Hexagonal La2Zn2GeSn from first principles

La2Zn2GeSn was built from Ba2Zn2GeSn (P-6m2) by replacing Ba by La.

Method
The geometry is from r2SCAN (our DFT code, 500 eV cutoff) under symmetry constraints. Values from PBEsol (our DFT code) follow a separate relaxation.

Computing times, on virtual CPUs of a shared AMD EPYC server
Method | k-points | One run
r2SCAN (our DFT code) | 9×9×4 | 52 s on 1 CPU
PBEsol (our DFT code) | 9×9×4 | 35 s on 1 CPU
v2-sregTM (VASP) | 9×9×4 | not given
MS2 (VASP) | 9×9×4 | not given
HSE06 (our DFT code) | 7×7×3 | 72 s on 2 CPUs
HISS (our DFT code) | 7×7×3 | 83 s on 2 CPUs
One run is the wall time to compute the 6-atom cell from scratch, at fixed geometry with those k-points, plus any analysis of its bands, orbitals and charges, which differs between methods.

The plasma energy is the unscreened one, from the bands' slopes on the Fermi surface, which was sampled on a fine grid of its own, and not on the k-mesh. It is not the plasmon's energy, which is shifted by transitions between bands. Among metals that have been measured, Drude fits to optical data mostly come within 10% of such values for simple and noble metals. They are up to about 40% lower for transition metals and their compounds, and lower still for strongly correlated ones. The mean over directions is a root mean square. The product ρλ of resistivity and mean free path follows from the Fermi surface alone, which was sampled on a fine grid of its own, and not on the k-mesh. It assumes one mean free path λ for all electrons, and gives neither ρ nor λ by itself. The smaller it is, the less resistivity a thin film's or wire's surfaces add. As a guide to real films it is rough: among metals that have been measured, fits to resistivity against thickness match it for some, and are larger for most, at times tenfold. The mean over directions is a harmonic one.

Properties
Property | r2SCAN | PBEsol
Formation energy (eV/atom) | −0.738 | −0.661
Volume per atom (Å³) | 24.82 | 23.89
Drude plasma energy (mean over directions), in eV | 3.36 | 3.40
Resistivity times mean free path, ρλ (mean over directions), in 10⁻¹⁶ Ω m² | 18.5 | 16.8

It has no band gap in r2SCAN. It has none in HSE06 or HISS either. PBEsol+D3(BJ) in the program GPAW has no result, as it didn't converge within the allowed steps.

Stability
At 0 K, PBEsol finds an imaginary vibration in a supercell of 192 atoms, which may only come from too few k-points.

Structure
The crystal is hexagonal (P-6m2). Its primitive cell in POSCAR format:
La2Zn2GeSn
1.0
4.3888 0 0
-2.1944 3.8008 0
0 0 8.9279
Zn Ge Sn La
2 1 1 2
Direct
0.3333 0.6667 0
0.6667 0.3333 0.5
0.6667 0.3333 0
0.3333 0.6667 0.5
0 0 0.2426
0 0 0.7574